Relaxed structures: TiTaC2

The amount of Mn in TiTaC2 was varied, by putting it in place of one Ta atom (site 1 of 2) in cells of 48 and 16 atoms. In each cell the atoms and the lattice relaxed.

TiTaC2 (R-3m), relaxed in PBEsol:
{"group": "R-3m", "cell": {"a": 3.098, "c": 60.375}, "sites": [["C", "6c", 0, 0, 0.0611], ["C", "6c", 0, 0, 0.1871], ["C", "6c", 0, 0, 0.313], ["C", "6c", 0, 0, 0.4369], ["Ta", "6c", 0, 0, 0.1252], ["Ta", "6c", 0, 0, 0.2512], ["Ti", "3a", 0, 0, 0], ["Ti", "3b", 0, 0, 0.5], ["Ti", "6c", 0, 0, 0.3736]]}

Mn substituting for Ta (site 1 of 2) in TiTaC2 (R-3m), 8.33% Mn, spin-polarized, relaxed in PBEsol:
48
Lattice="4.629 -2.6726 -0.0002 4.6291 2.6727 -0.0001 -1.5437 0.8913 20.0974" pbc="T T T"
C 3.086 -1.782 1.209
C 1.543 0.891 1.209
C 4.629 0.891 1.209
Ti 1.543 -0.891 2.415
Ti 4.629 -0.89 2.418
Ti 3.085 1.781 2.418
C 0 0 3.678
C 3.086 0 3.677
C 6.172 0 3.677
Ta 3.085 -1.781 4.947
Ta 1.544 0.891 4.947
Ta 4.629 0.89 4.947
C 1.543 -0.891 6.251
C 4.629 -0.89 6.251
C 3.085 1.782 6.251
Ta -0.001 0 7.558
Ta 3.086 0.001 7.562
Ta 6.171 0 7.561
C 3.086 -1.781 8.832
C 1.543 0.891 8.832
C 4.629 0.891 8.832
Ti 1.541 -0.89 10.069
Ti 4.629 -0.892 10.07
Ti 3.087 1.782 10.07
C 0 0 11.313
C 3.086 0 11.308
C 6.172 0 11.308
Ta 3.092 -1.785 12.573
Ta 1.535 0.886 12.574
Ta 4.629 0.9 12.574
C 1.509 -0.871 13.89
C 4.629 -0.929 13.89
C 3.119 1.801 13.89
Ta 3.085 0 15.149
Ta 6.172 0.001 15.149
Mn 0 0 15.165
C 3.117 -1.8 16.37
C 1.511 0.873 16.37
C 4.628 0.928 16.369
Ti 1.539 -0.888 17.642
Ti 4.628 -0.896 17.642
Ti 3.09 1.785 17.642
C -0.001 0 18.827
C 3.085 0 18.847
C 6.171 0.001 18.847
Ti 3.082 -1.78 20.082
Ti 1.545 0.893 20.081
Ti 4.628 0.888 20.081

Mn substituting for Ta (site 1 of 2) in TiTaC2 (R-3m), 25% Mn, spin-polarized, relaxed in PBEsol:
16
Lattice="-3.0767 0 0 1.5384 -2.6645 0 1.5384 0.8882 19.7089" pbc="T T T"
C 0 -1.776 1.103
Ti -1.538 -0.888 2.317
C 0 0 3.575
Ta 0 -1.776 4.858
C -1.538 -0.888 6.156
Ta 0 0 7.467
C 0 -1.776 8.751
Ti 1.538 -0.888 9.973
C 0 0 11.233
Ta 0 -1.776 12.53
C 1.538 -0.888 13.782
Mn 0 0 14.855
C 0 -1.776 15.899
Ti 1.538 -0.888 17.108
C 0 0 18.347
Ti 0 -1.776 19.571
